Relaxed structures: In5P2AsSb2

In In5P2AsSb2, every In atom was replaced by Al or Ga. Each began in the structure of In5P2AsSb2, and the atoms and the lattice relaxed within its symmetry.

In5P2AsSb2 (I-4m2), relaxed in LDA (VASP):
{"group": "I-4m2", "cell": {"a": 4.338, "c": 30.511}, "sites": [["As", "2c", 0, 0.5, 0.25], ["In", "2b", 0, 0, 0.5], ["In", "4e", 0, 0, 0.1112], ["In", "4e", 0, 0, 0.2983], ["P", "4f", 0, 0.5, 0.6565], ["Sb", "4f", 0, 0.5, 0.0555]]}

In5P2AsSb2 (I-4m2), relaxed in GAM (VASP):
{"group": "I-4m2", "cell": {"a": 4.478, "c": 31.681}, "sites": [["As", "2c", 0, 0.5, 0.25], ["In", "2b", 0, 0, 0.5], ["In", "4e", 0, 0, 0.1118], ["In", "4e", 0, 0, 0.2987], ["P", "4f", 0, 0.5, 0.6566], ["Sb", "4f", 0, 0.5, 0.0559]]}

In5P2AsSb2 (I-4m2), relaxed in r2SCAN+SOC (our DFT code):
{"group": "I-4m2", "cell": {"a": 4.392, "c": 30.945}, "sites": [["As", "2c", 0, 0.5, 0.25], ["In", "2b", 0, 0, 0.5], ["In", "4e", 0, 0, 0.1112], ["In", "4e", 0, 0, 0.2981], ["P", "4f", 0, 0.5, 0.6566], ["Sb", "4f", 0, 0.5, 0.0555]]}

Al5P2AsSb2 (I-4m2), relaxed in LDA (VASP):
{"group": "I-4m2", "cell": {"a": 4.073, "c": 28.699}, "sites": [["Al", "2b", 0, 0, 0.5], ["Al", "4e", 0, 0, 0.1128], ["Al", "4e", 0, 0, 0.2979], ["As", "2c", 0, 0.5, 0.25], ["P", "4f", 0, 0.5, 0.6575], ["Sb", "4f", 0, 0.5, 0.0563]]}

Al5P2AsSb2 (I-4m2), relaxed in GAM (VASP):
{"group": "I-4m2", "cell": {"a": 4.127, "c": 29.256}, "sites": [["Al", "2b", 0, 0, 0.5], ["Al", "4e", 0, 0, 0.1131], ["Al", "4e", 0, 0, 0.2985], ["As", "2c", 0, 0.5, 0.25], ["P", "4f", 0, 0.5, 0.6573], ["Sb", "4f", 0, 0.5, 0.0564]]}

Al5P2AsSb2 (I-4m2), relaxed in r2SCAN+SOC (our DFT code):
{"group": "I-4m2", "cell": {"a": 4.099, "c": 28.926}, "sites": [["Al", "2b", 0, 0, 0.5], ["Al", "4e", 0, 0, 0.1125], ["Al", "4e", 0, 0, 0.2978], ["As", "2c", 0, 0.5, 0.25], ["P", "4f", 0, 0.5, 0.6574], ["Sb", "4f", 0, 0.5, 0.0561]]}

Ga5P2AsSb2 (I-4m2), relaxed in LDA (VASP):
{"group": "I-4m2", "cell": {"a": 4.038, "c": 28.443}, "sites": [["As", "2c", 0, 0.5, 0.25], ["Ga", "2b", 0, 0, 0.5], ["Ga", "4e", 0, 0, 0.1117], ["Ga", "4e", 0, 0, 0.2983], ["P", "4f", 0, 0.5, 0.6567], ["Sb", "4f", 0, 0.5, 0.0556]]}

Ga5P2AsSb2 (I-4m2), relaxed in GAM (VASP):
{"group": "I-4m2", "cell": {"a": 4.165, "c": 29.466}, "sites": [["As", "2c", 0, 0.5, 0.25], ["Ga", "2b", 0, 0, 0.5], ["Ga", "4e", 0, 0, 0.1119], ["Ga", "4e", 0, 0, 0.2987], ["P", "4f", 0, 0.5, 0.6566], ["Sb", "4f", 0, 0.5, 0.0558]]}

Ga5P2AsSb2 (I-4m2), relaxed in r2SCAN+SOC (our DFT code):
{"group": "I-4m2", "cell": {"a": 4.081, "c": 28.787}, "sites": [["As", "2c", 0, 0.5, 0.25], ["Ga", "2b", 0, 0, 0.5], ["Ga", "4e", 0, 0, 0.1115], ["Ga", "4e", 0, 0, 0.2982], ["P", "4f", 0, 0.5, 0.6566], ["Sb", "4f", 0, 0.5, 0.0556]]}

Ga5P2AsSb2 (I-4m2), relaxed in HSE06 (our DFT code):
{"group": "I-4m2", "cell": {"a": 4.085, "c": 28.898}, "sites": [["As", "2c", 0, 0.5, 0.25], ["Ga", "2b", 0, 0, 0.5], ["Ga", "4e", 0, 0, 0.1113], ["Ga", "4e", 0, 0, 0.2983], ["P", "4f", 0, 0.5, 0.6565], ["Sb", "4f", 0, 0.5, 0.0555]]}

Ga5P2AsSb2 (I-4m2), held on the lattice of In5P2AsSb2, relaxed in LDA (VASP):
{"group": "I-4m2", "cell": {"a": 4.338, "c": 30.511}, "sites": [["As", "2c", 0, 0.5, 0.25], ["Ga", "2b", 0, 0, 0.5], ["Ga", "4e", 0, 0, 0.1105], ["Ga", "4e", 0, 0, 0.2983], ["P", "4f", 0, 0.5, 0.6562], ["Sb", "4f", 0, 0.5, 0.0552]]}

Ga5P2AsSb2 (I-4m2), held on the lattice of In5P2AsSb2, relaxed in GAM (VASP):
{"group": "I-4m2", "cell": {"a": 4.479, "c": 31.674}, "sites": [["As", "2c", 0, 0.5, 0.25], ["Ga", "2b", 0, 0, 0.5], ["Ga", "4e", 0, 0, 0.1112], ["Ga", "4e", 0, 0, 0.2987], ["P", "4f", 0, 0.5, 0.6562], ["Sb", "4f", 0, 0.5, 0.0555]]}

Ga5P2AsSb2 (I-4m2), held on the lattice of In5P2AsSb2, relaxed in r2SCAN+SOC (our DFT code):
{"group": "I-4m2", "cell": {"a": 4.392, "c": 30.945}, "sites": [["As", "2c", 0, 0.5, 0.25], ["Ga", "2b", 0, 0, 0.5], ["Ga", "4e", 0, 0, 0.1105], ["Ga", "4e", 0, 0, 0.2982], ["P", "4f", 0, 0.5, 0.6562], ["Sb", "4f", 0, 0.5, 0.0552]]}

Ga5P2AsSb2 (I-4m2), held on the lattice of In5P2AsSb2, relaxed in HSE06 (our DFT code):
{"group": "I-4m2", "cell": {"a": 4.384, "c": 30.979}, "sites": [["As", "2c", 0, 0.5, 0.25], ["Ga", "2b", 0, 0, 0.5], ["Ga", "4e", 0, 0, 0.1103], ["Ga", "4e", 0, 0, 0.2983], ["P", "4f", 0, 0.5, 0.656], ["Sb", "4f", 0, 0.5, 0.0551]]}
